Relaxed structures: SrCu12

One point defect at a time was put into SrCu12: Cu interstitial; Sr interstitial. The perfect cell has 26 atoms. Its lattice was held, and the atoms relaxed.

SrCu12 (C2/m), relaxed in PBEsol:
{"group": "C2/m", "cell": {"a": 9.713, "b": 8.448, "c": 4.796, "beta": 119.57}, "sites": [["Cu", "4e", 0.25, 0.25, 0], ["Cu", "4f", 0.25, 0.25, 0.5], ["Cu", "4g", 0, 0.3574, 0], ["Cu", "4h", 0, 0.2354, 0.5], ["Cu", "4i", 0.1426, 0.5, 0.6421], ["Cu", "4i", 0.2354, 0, 0.7355], ["Sr", "2a", 0, 0, 0]]}

A neutral Cu interstitial in SrCu12 (C2/m), 26-atom cell, relaxed in PBEsol:
27
Lattice="-4.2239 -4.2235 2.3973 -4.2239 4.2235 -2.3973 -4.2239 -4.225 -7.1945" pbc="T T T"
Cu -6.563 -0.036 -7.208
Cu -8.448 -1.915 -7.07
Cu -9.669 -4.12 -6.938
Cu -7.226 -4.12 -6.938
Cu -6.326 -2.105 -5.97
Cu -5.42 -0.013 -5.093
Cu -4.224 -2.476 -4.961
Cu -8.448 -5.486 -4.872
Cu -6.108 -4.259 -4.81
Cu -8.448 -3.07 -4.763
Sr -8.448 -0.01 -4.789
Cu -6.345 -6.328 -3.573
Cu -6.304 -2.144 -3.588
Cu -2.143 -2.144 -3.588
Cu -6.228 1.718 -3.503
Cu -4.224 -0.884 -3.273
Cu -7.251 -4.236 -2.696
Cu -8.448 -1.971 -2.388
Sr -4.224 3.939 -2.254
Cu -6.35 -0.278 -2.114
Cu -2.097 -0.278 -2.114
Cu -4.224 1.026 -1.928
Cu -6.444 -2.505 -1.105
Cu -4.224 -1.381 -1.072
Cu -4.224 -3.225 0.234
Cu -6.236 -2.201 1.237
Cu -2.211 -2.201 1.237

A neutral Cu interstitial in SrCu12 (C2/m), 26-atom cell, relaxed in r2SCAN:
27
Lattice="-4.2547 -4.2545 2.4085 -4.2547 4.2545 -2.4085 -4.2547 -4.2553 -7.2268" pbc="T T T"
Cu -6.592 -0.038 -7.238
Cu -8.509 -1.949 -7.098
Cu -9.737 -4.148 -6.971
Cu -7.282 -4.148 -6.971
Cu -6.372 -2.122 -5.994
Cu -6.413 2.089 -6.01
Cu -5.458 -0.015 -5.108
Cu -4.255 -2.485 -4.988
Cu -8.509 -5.53 -4.898
Cu -6.172 -4.293 -4.829
Cu -8.509 -3.105 -4.783
Sr -8.509 -0.014 -4.803
Cu -6.393 -6.377 -3.586
Cu -6.351 -2.166 -3.602
Cu -6.278 1.752 -3.518
Cu -4.255 -0.902 -3.289
Cu -7.306 -4.269 -2.7
Cu -8.509 -2.017 -2.4
Sr -4.255 3.962 -2.267
Cu -6.4 -0.268 -2.143
Cu -2.109 -0.268 -2.143
Cu -4.255 1.023 -1.942
Cu -6.474 2.033 -1.16
Cu -6.486 -2.503 -1.11
Cu -4.255 -1.374 -1.083
Cu -4.255 -3.201 0.246
Cu -6.291 -2.222 1.248

A neutral Sr interstitial in SrCu12 (C2/m), 26-atom cell, relaxed in PBEsol:
27
Lattice="-4.2239 -4.2235 2.3973 -4.2239 4.2235 -2.3973 -4.2239 -4.225 -7.1945" pbc="T T T"
Cu -8.448 -2.144 -7.278
Cu -9.836 -4.099 -7.182
Cu -7.06 -4.099 -7.182
Sr -4.224 -4.072 -6.698
Cu -6.334 -2.109 -6.009
Sr -8.448 -0.154 -5.323
Cu -8.448 -2.996 -4.907
Cu -10.525 -4.223 -4.804
Cu -6.371 -4.223 -4.804
Cu -4.224 -2.075 -4.757
Cu -5.621 -0.123 -4.806
Cu -8.448 -5.453 -4.74
Cu -6.338 -6.332 -3.612
Cu -10.526 -2.128 -3.602
Cu -6.37 -2.128 -3.602
Cu -6.337 2.105 -3.612
Cu -8.448 -2.551 -2.492
Cu -4.224 1.718 -2.492
Cu -7.05 -4.347 -2.408
Cu -4.224 -1.72 -2.358
Sr -8.448 -0.005 -2.413
Cu -5.767 -0.001 -2.393
Cu -2.68 -0.001 -2.393
Cu -6.335 -2.119 -1.214
Cu -4.224 -1.68 0.034
Cu -6.299 -2.095 1.175
Cu -2.149 -2.095 1.175
